Computed properties of Ti4AuAg (Cmmm)

This crystal was derived from Zr4PdAg (Cmmm) by replacing Zr by Ti, then replacing Pd by Au.

We optimised the atoms and lattice with plane-wave r2SCAN in our DFT code, keeping the symmetry. For comparison we relaxed it with the hybrid HSE06 (our DFT code), PBEsol (our DFT code) and the hybrid HISS+SOC (our DFT code).

Computing times, on virtual CPUs of a shared AMD EPYC server
Method | k-points | One run
r2SCAN (our DFT code) | 9×9×9 | 62 s on 1 CPU
r2SCAN (VASP) | 9×9×9 | not given
PBEsol (our DFT code) | 9×9×9 | 42 s on 1 CPU
OFR2 (VASP) | 9×9×9 | not given
r2SCAN+rVV10 (our DFT code) | 9×9×9 | 49 s on 1 CPU
HSE06 (our DFT code) | 7×7×7 | 60 s on 4 CPUs
HISS+SOC (our DFT code) | 7×7×7 | 2 min on 16 CPUs
One run is the wall time to compute the 6-atom cell from scratch, at fixed geometry with those k-points, plus any analysis of its bands, orbitals and charges, which differs between methods.

HSE06 tends to make a metal's bands too wide and its moments too large, so a GGA is often nearer to measurement. HISS+SOC tends to make a metal's bands too wide and its moments too large, so a GGA is often nearer to measurement. HISS is a doubly range-separated hybrid on PBE, with exact exchange only at middle range. The density of states is a broadened average over interpolated bands, and can be 20% or more from the value at the Fermi level itself.

The crystal is orthorhombic (Cmmm). Its primitive cell in POSCAR format:
Ti4AuAg
1.0
2.1008 -5.7757 0
2.1008 5.7757 0
0 0 4.2006
Ti Au Ag
4 1 1
Direct
0.669 0.331 0
0.331 0.669 0
0.8298 0.1702 0.5
0.1702 0.8298 0.5
0 0 0
0.5 0.5 0.5

Property | Method and value
Formation energy (eV/atom) | r2SCAN gives −0.226, HSE06 gives −0.209, PBEsol gives −0.234
Volume per atom (Å³) | r2SCAN gives 16.99, HSE06 gives 16.95, PBEsol gives 16.55, HISS+SOC gives 16.79
Bulk modulus (GPa) | HSE06 gives 138, PBEsol gives 138
Density of states at E_F (states/eV per atom) | r2SCAN gives 0.51, HSE06 gives 0.33, PBEsol gives 0.64, HISS+SOC gives 0.31
Shear modulus (GPa) | HSE06 gives 67, PBEsol gives 50
Debye temperature from elasticity (K) | HSE06 gives 372, PBEsol gives 323
Highest phonon at Γ (cm⁻¹) | r2SCAN gives 300, HSE06 gives 315, PBEsol gives 300

It has no band gap in r2SCAN, and the states at the Fermi level are mainly Ti d. It has none in HSE06 or HISS+SOC either. The machine-learned potential SevenNet-0 disagrees on the shear modulus, giving 27 GPa. The force field EAM disagrees on the shear modulus, giving 29 GPa.

At 0 K, r2SCAN finds no imaginary vibration at the zone centre.